Relaxed structures: NiSb

The crystal structure of NiSb was changed from P63/mmc to zinc blende, rocksalt or wurtzite. The composition was held, and the atoms and the lattice relaxed within each structure's symmetry.

NiSb (F-43m), unstable to distortion according to a learned potential, relaxed in r2SCAN (VASP):
{"group": "F-43m", "cell": {"a": 5.652}, "sites": [["Ni", "4a", 0, 0, 0], ["Sb", "4d", 0.25, 0.25, 0.75]]}

NiSb (F-43m), unstable to distortion according to a learned potential, relaxed in LDA (GPAW):
{"group": "F-43m", "cell": {"a": 5.547}, "sites": [["Ni", "4a", 0, 0, 0], ["Sb", "4d", 0.25, 0.25, 0.75]]}

NiSb (F-43m), unstable to distortion according to a learned potential, relaxed in TPSS (VASP):
{"group": "F-43m", "cell": {"a": 5.66}, "sites": [["Ni", "4a", 0, 0, 0], ["Sb", "4d", 0.25, 0.25, 0.75]]}

NiSb (Fm-3m), unstable to distortion according to a learned potential, relaxed in r2SCAN (VASP):
{"group": "Fm-3m", "cell": {"a": 5.221}, "sites": [["Ni", "4a", 0, 0, 0], ["Sb", "4b", 0, 0, 0.5]]}

NiSb (Fm-3m), unstable to distortion according to a learned potential, relaxed in LDA (GPAW):
{"group": "Fm-3m", "cell": {"a": 5.121}, "sites": [["Ni", "4a", 0, 0, 0], ["Sb", "4b", 0, 0, 0.5]]}

NiSb (Fm-3m), unstable to distortion according to a learned potential, relaxed in TPSS (VASP):
{"group": "Fm-3m", "cell": {"a": 5.21}, "sites": [["Ni", "4a", 0, 0, 0], ["Sb", "4b", 0, 0, 0.5]]}

NiSb (P63/mmc), started as wurtzite, unstable to distortion according to a learned potential, relaxed in r2SCAN (VASP):
{"group": "P6_3/mmc", "cell": {"a": 4.325, "c": 5.13}, "sites": [["Ni", "2d", "1/3", "2/3", 0.75], ["Sb", "2c", "1/3", "2/3", 0.25]]}

NiSb (P63/mmc), started as wurtzite, unstable to distortion according to a learned potential, relaxed in LDA (GPAW):
{"group": "P6_3/mmc", "cell": {"a": 4.245, "c": 5.042}, "sites": [["Ni", "2d", "1/3", "2/3", 0.75], ["Sb", "2c", "1/3", "2/3", 0.25]]}

NiSb (P63/mmc), started as wurtzite, unstable to distortion according to a learned potential, relaxed in TPSS (VASP):
{"group": "P6_3/mmc", "cell": {"a": 4.33, "c": 5.129}, "sites": [["Ni", "2d", "1/3", "2/3", 0.75], ["Sb", "2c", "1/3", "2/3", 0.25]]}
